Relaxed structures: WS2

In WS2, every S atom was replaced by Se or Te. Each began in the structure of WS2, and the atoms and the lattice relaxed within its symmetry.

WS2 (R3m), relaxed in vdW-DF-cx (SIESTA):
{"group": "R3m", "cell": {"a": 3.165, "c": 18.341}, "sites": [["S", "3a", 0, 0, 0.5797], ["S", "3a", 0, 0, 0.7522], ["W", "3a", 0, 0, 0.9993]]}

WSe2 (R3m), relaxed in vdW-DF-cx (SIESTA):
{"group": "R3m", "cell": {"a": 3.309, "c": 19.413}, "sites": [["Se", "3a", 0, 0, 0.2466], ["Se", "3a", 0, 0, 0.4215], ["W", "3a", 0, 0, 0.0007]]}

WTe2 (R3m), relaxed in vdW-DF-cx (SIESTA):
{"group": "R3m", "cell": {"a": 3.543, "c": 21.107}, "sites": [["Te", "3a", 0, 0, 0.5792], ["Te", "3a", 0, 0, 0.7528], ["W", "3a", 0, 0, 0.9994]]}

WSe2 (R3m), held on the lattice of WS2, relaxed in vdW-DF-cx (SIESTA):
{"group": "R3m", "cell": {"a": 3.165, "c": 18.342}, "sites": [["Se", "3a", 0, 0, 0.5719], ["Se", "3a", 0, 0, 0.7599], ["W", "3a", 0, 0, 0.9994]]}
